Relaxed structures: BeSO4

In BeSO4, every S atom was replaced by Mo or W. Each began in the structure of BeSO4, and the atoms and the lattice relaxed within its symmetry.

BeMoO4 (F-43m), relaxed in LDA (GPAW):
{"group": "F-43m", "cell": {"a": 7.702}, "sites": [["Be", "4c", 0.25, 0.25, 0.25], ["Mo", "4a", 0, 0, 0], ["O", "16e", 0.1297, 0.1297, 0.1297]]}

BeWO4 (F-43m), relaxed in LDA (GPAW):
{"group": "F-43m", "cell": {"a": 7.74}, "sites": [["Be", "4d", 0.25, 0.25, 0.75], ["O", "16e", 0.1304, 0.1304, 0.8696], ["W", "4a", 0, 0, 0]]}
